Relaxed structures: Ca5Ge3H

One point defect at a time was put into Ca5Ge3H: H vacancy; Ge vacancy (9-fold site); H interstitial. The perfect cell has 36 atoms. Its lattice was held, and the atoms relaxed.

Ca5Ge3H (I4/mcm), relaxed in r2SCAN:
{"group": "I4/mcm", "cell": {"a": 7.722, "c": 14.427}, "sites": [["Ca", "4c", 0, 0, 0], ["Ca", "16l", 0.1668, 0.3332, 0.3509], ["Ge", "4a", 0, 0, 0.25], ["Ge", "8h", 0.1164, 0.3836, 0], ["H", "4b", 0, 0.5, 0.25]]}

Ca5Ge3H (started in I4/mcm), relaxed in PBEsol (doubtful: it relaxed to a cell whose proportions differ from the given one's by over 8%):
{"group": "Fmmm", "cell": {"a": 10.827, "b": 10.828, "c": 14.272}, "sites": [["Ca", "8e", 0.25, 0.25, 0], ["Ca", "16m", 0, 0.167, 0.1494], ["Ca", "16n", 0.167, 0, 0.3506], ["Ge", "8f", 0.25, 0.25, 0.25], ["Ge", "8g", 0.1173, 0, 0], ["Ge", "8h", 0, 0.1172, 0.5], ["H", "8i", 0, 0, 0.25]]}

A neutral H vacancy in Ca5Ge3H (I4/mcm), 36-atom cell, relaxed in r2SCAN:
{"group": "Amm2", "cell": {"a": 10.921, "b": 10.921, "c": 14.427}, "sites": [["Ca", "4c", 0.1668, 0, 0.6027], ["Ca", "4c", 0.1799, 0, 0.8907], ["Ca", "4c", 0.3325, 0, 0.101], ["Ca", "4c", 0.3328, 0, 0.3983], ["Ca", "4d", 0, 0.1686, 0.3991], ["Ca", "4d", 0, 0.1801, 0.1097], ["Ca", "4e", 0.5, 0.1658, 0.8971], ["Ca", "4e", 0.5, 0.1675, 0.6014], ["Ca", "8f", 0.252, 0.2492, 0.2499], ["Ge", "4c", 0.1164, 0, 0.2487], ["Ge", "4c", 0.3832, 0, 0.7475], ["Ge", "4d", 0, 0.1164, 0.7533], ["Ge", "4e", 0.5, 0.1167, 0.2504], ["Ge", "8f", 0.246, 0.2464, 0.0002], ["H", "2a", 0, 0, 0.5011], ["H", "2b", 0.5, 0, 0.4996], ["H", "2b", 0.5, 0, 0.9989]]}

A neutral H vacancy in Ca5Ge3H (I4/mcm), 36-atom cell, relaxed in PBEsol (doubtful: it relaxed to a cell whose proportions differ from the given one's by over 8%):
{"group": "Amm2", "cell": {"a": 10.827, "b": 10.828, "c": 14.272}, "sites": [["Ca", "4c", 0.1667, 0, 0.6023], ["Ca", "4c", 0.1787, 0, 0.892], ["Ca", "4c", 0.3325, 0, 0.1009], ["Ca", "4c", 0.3325, 0, 0.3989], ["Ca", "4d", 0, 0.1683, 0.3992], ["Ca", "4d", 0, 0.1788, 0.1085], ["Ca", "4e", 0.5, 0.1661, 0.8976], ["Ca", "4e", 0.5, 0.1679, 0.6008], ["Ca", "8f", 0.2518, 0.2493, 0.2499], ["Ge", "4c", 0.1174, 0, 0.2487], ["Ge", "4c", 0.3826, 0, 0.7475], ["Ge", "4d", 0, 0.1173, 0.7532], ["Ge", "4e", 0.5, 0.1175, 0.2505], ["Ge", "8f", 0.2464, 0.2466, 0.0001], ["H", "2a", 0, 0, 0.5009], ["H", "2b", 0.5, 0, 0.4997], ["H", "2b", 0.5, 0, 0.999]]}

A neutral Ge vacancy (9-fold site) in Ca5Ge3H (I4/mcm), 36-atom cell, relaxed in r2SCAN:
{"group": "Cmm2", "cell": {"a": 10.921, "b": 14.427, "c": 10.921}, "sites": [["Ca", "4d", 0.2438, 0, 0.9992], ["Ca", "4d", 0.2465, 0.5, 0.499], ["Ca", "4e", 0, 0.1466, 0.4195], ["Ca", "4e", 0, 0.1481, 0.0879], ["Ca", "4e", 0, 0.3423, 0.9036], ["Ca", "4e", 0, 0.3533, 0.5798], ["Ca", "8f", 0.168, 0.3498, 0.2591], ["Ca", "8f", 0.1681, 0.1469, 0.7468], ["Ge", "2a", 0, 0, 0.6324], ["Ge", "2a", 0, 0, 0.8671], ["Ge", "2b", 0, 0.5, 0.3513], ["Ge", "4c", 0.25, 0.25, 0.0025], ["Ge", "4c", 0.25, 0.25, 0.5016], ["Ge", "4d", 0.1174, 0.5, 0.7568], ["Ge", "4d", 0.1194, 0, 0.2513], ["H", "4e", 0, 0.2472, 0.7428], ["H", "4e", 0, 0.2502, 0.2524]]}

A neutral Ge vacancy (9-fold site) in Ca5Ge3H (I4/mcm), 36-atom cell, relaxed in PBEsol (doubtful: it relaxed to a cell whose proportions differ from the given one's by over 8%):
{"group": "Cmm2", "cell": {"a": 10.828, "b": 14.272, "c": 10.827}, "sites": [["Ca", "4d", 0.2456, 0, 0.0001], ["Ca", "4d", 0.2464, 0.5, 0.4989], ["Ca", "4e", 0, 0.1472, 0.4198], ["Ca", "4e", 0, 0.1479, 0.0874], ["Ca", "4e", 0, 0.3422, 0.9048], ["Ca", "4e", 0, 0.353, 0.5796], ["Ca", "8f", 0.168, 0.3494, 0.2583], ["Ca", "8f", 0.1683, 0.1473, 0.7472], ["Ge", "2a", 0, 0, 0.6318], ["Ge", "2a", 0, 0, 0.8683], ["Ge", "2b", 0, 0.5, 0.3513], ["Ge", "4c", 0.25, 0.25, 0.0023], ["Ge", "4c", 0.25, 0.25, 0.5015], ["Ge", "4d", 0.118, 0.5, 0.7561], ["Ge", "4d", 0.1199, 0, 0.2517], ["H", "4e", 0, 0.2471, 0.7424], ["H", "4e", 0, 0.2499, 0.2523]]}

A neutral H interstitial in Ca5Ge3H (I4/mcm), 36-atom cell, relaxed in r2SCAN:
37
Lattice="-3.8612 3.8612 7.2133 3.8612 -3.8612 7.2133 7.7224 7.7224 0" pbc="T T T"
Ca 3.878 3.872 0.048
Ca 0.031 0.011 0.139
Ca 5.153 6.446 2.143
Ca 2.611 1.287 2.154
Ge 0.017 0.007 3.592
Ge 3.875 3.869 3.589
Ca 1.299 2.606 5.038
Ca 6.45 5.132 5.036
Ca 2.599 -1.263 5.067
Ca 5.178 1.275 5.053
Ca 2.586 6.458 5.052
Ca 5.178 8.998 5.067
Ca 0.019 0.002 7.035
Ge 4.78 -0.896 7.215
Ge 2.974 0.915 7.199
Ge -0.882 2.955 7.214
Ge 6.837 2.959 7.192
Ca 3.878 3.866 7.165
Ge 0.927 4.77 7.212
Ge 8.662 4.767 7.175
Ge 4.789 6.826 7.199
Ge 2.979 8.647 7.184
Ca 2.578 -1.268 9.332
Ca 1.321 2.58 9.329
Ca 6.433 5.121 9.312
Ca 2.606 6.433 9.34
Ca 5.155 9.008 9.337
H 0.632 0.223 9.404
Ca 5.145 1.305 9.356
H 3.821 0.024 10.811
H 0.03 3.837 10.809
Ge 3.875 3.86 10.801
H 7.738 3.886 10.801
H 3.89 7.718 10.8
Ge 7.705 7.714 10.897
Ca 2.615 1.328 12.328
Ca 5.123 6.399 12.268

A neutral H interstitial in Ca5Ge3H (I4/mcm), 36-atom cell, relaxed in PBEsol (doubtful: it relaxed to a cell whose proportions differ from the given one's by over 8%):
37
Lattice="-3.8284 3.8284 7.1361 3.8284 -3.8284 7.1361 7.6558 7.6558 0" pbc="T T T"
Ca 3.841 3.838 0.039
Ca 0.031 0.01 0.087
Ca 2.578 1.277 2.131
Ca 5.113 6.388 2.12
Ge 0.015 0.005 3.551
Ge 3.838 3.835 3.553
Ca 2.562 -1.248 5.007
Ca 5.129 1.267 4.994
Ca 1.282 2.572 4.983
Ca 6.394 5.096 4.979
Ca 2.559 6.398 4.992
Ca 5.14 8.914 5.007
Ca 0.014 0 7.014
Ge 4.74 -0.891 7.137
Ge 2.936 0.912 7.131
Ge -0.879 2.923 7.138
Ge 6.77 2.926 7.113
Ca 3.842 3.833 7.079
Ge 0.921 4.737 7.132
Ge 8.589 4.728 7.097
Ge 4.747 6.76 7.123
Ge 2.943 8.576 7.103
Ca 2.566 -1.28 9.239
Ca 1.313 2.571 9.24
Ca 6.37 5.071 9.22
Ca 2.576 6.377 9.244
Ca 5.102 8.942 9.24
H 0.74 0.255 9.323
Ca 5.102 1.294 9.261
H 3.786 0.019 10.696
H 0.022 3.809 10.693
Ge 3.839 3.826 10.688
H 7.671 3.848 10.685
H 3.854 7.655 10.683
Ge 7.627 7.644 10.783
Ca 5.079 6.343 12.125
Ca 2.588 1.316 12.187
